Computed properties of Ca4AlBi (P4mm)

The starting structure is that of Mg2Si (P4/nmm), with Si replaced by equal parts of Al and Bi and Mg replaced by Ca in one ordered arrangement.

Method
r2SCAN: meta-GGA DFT (VASP), gave the structure
PBE: plane-wave DFT (VASP), relaxed for itself
PET-MAD-S 1.6: machine-learned potential, relaxed for itself

Computing times, on virtual CPUs of a shared server
Method | k-points | One run
r2SCAN (VASP) | 7×7×4 | not given
r2SCAN (GPAW) | 7×7×4 | 4.3 min on 4 CPUs
PBE (VASP) | 7×7×4 | not given
r2SCAN+rVV10 (VASP) | 7×7×4 | not given
PET-MAD-S 1.6 | n/a | under 1 s on 1 CPU
One run is the wall time to compute the 6-atom cell from scratch, at fixed geometry with those k-points, plus any analysis of its bands, orbitals and charges, which differs between methods.

The density of states is a broadened average over interpolated bands, and can be 20% or more from the value at the Fermi level itself.

Structure
data_Ca4AlBi
_symmetry_space_group_name_H-M 'P4mm'
_symmetry_Int_Tables_number 99
_cell_length_a 4.838
_cell_length_b 4.838
_cell_length_c 8.501
_cell_angle_alpha 90
_cell_angle_beta 90
_cell_angle_gamma 90
loop_
_atom_site_label
_atom_site_fract_x
_atom_site_fract_y
_atom_site_fract_z
Al1 0.5 0.5 0.2543
Ca1 0 0.5 0.0066
Ca2 0.5 0.5 0.6336
Ca3 0 0 0.3589
Bi1 0 0 0.7401

Properties
Formation energy (eV/atom): r2SCAN gives −0.482, PBE gives −0.402, PET-MAD-S 1.6 gives −0.501
Volume per atom (Å³): r2SCAN gives 33.17, PBE gives 33.32, PET-MAD-S 1.6 gives 33.14
Bulk modulus (GPa): PET-MAD-S 1.6 gives 29
Density of states at E_F (states/eV per atom): r2SCAN gives 0.67, PBE gives 0.73
Highest phonon at Γ (cm⁻¹): PET-MAD-S 1.6 gives 229

It has no band gap in r2SCAN.

Stability
At 0 K, local-orbital PBE in the program CP2K finds no imaginary vibration at the zone centre.